Sr2MnB6O12 (R-3)

The starting structure is that of Ba2MgB6O12 (R-3), with Mg replaced by Mn, and Ba replaced by Sr.

Method
VASP relaxed the atoms and the lattice in PBE+U, with PBE PAW potentials (B, O, Mn_pv, Sr_sv), a 520 eV cutoff, Gaussian smearing of 0.05 eV, U = 3.9 eV on Mn d and 4×4×4 k-points along the computed cell's own vectors. r2SCAN was run once at that geometry, with no U, from the same starting spins. The spins are collinear and spin–orbit coupling is left out, so no moment has an orbital part. An atom's moment is the part within a sphere round it, so the atoms' moments needn't add up to the cell's. In a test, such moments on V to Ni lay typically 0.2 to 0.4 μB from measured ordered moments.

Computing times, on virtual CPUs of a shared server
Method | k-points | Work | Runs | Total CPU time
PBE+U (VASP) | 4×4×4 | 1 cell of 21 atoms, relaxed | 2 | 16 min
r2SCAN (VASP) | 4×4×4 | 1 cell of 21 atoms, fixed geometry | 1 | 28 min
A total includes any relaxation, mostly from another method's geometry, and further runs for band edges, spin states, other properties or references, whose cells and meshes can differ.

The PBE+U formation energy is against the pure elements, each relaxed by the same method but with no U on Mn. It includes the fitted corrections of Wang et al. (2021) that the Materials Project uses: −0.687 eV for each O and −1.668 eV for each Mn. In a test on known compounds, such values lay typically 0.05 eV per atom from measured enthalpies, and over 0.18 in one case of ten. It doesn't show whether the crystal is stable against other compounds.

Results
Property | Method and value
Net spin moment of the 21-atom cell | PBE+U gives 5.00 μB, r2SCAN gives 5.00 μB
Formation energy | PBE+U gives −2.950 eV/atom
Volume | PBE+U gives 11.53 Å³ per atom

In PBE+U the state given has parallel spins, and a gap at the computed k-points. Its spins started with sizes of 5 μB on Mn. The crystal was relaxed from a start with parallel spins. No other order was tried, so the true one is left open. The relaxation kept the symmetry of the atoms and their starting spins. Any distortions of under 0.02 Å were then averaged out.

Structure
The crystal is trigonal, R-3 (No. 148, hexagonal axes), with a = 6.999 Å, c = 17.116 Å. These and the sites are of the conventional cell, and the computed one has 21 atoms.

Element | Site | Position | Spin moment in PBE+U (μB) | Spin moment in r2SCAN (μB)
B | 18f | 0.2860, 0.4428, 0.0812 | 0.00 | 0.00
O | 18f | 0.2505, 0.2372, 0.0857 | 0.01 | 0.02
O | 18f | 0.0456, 0.2172, 0.4134 | 0.00 | 0.00
Mn | 3a | 0, 0, 0 | 4.65 | 4.59
Sr | 6c | 0, 0, 0.2011 | 0.00 | 0.00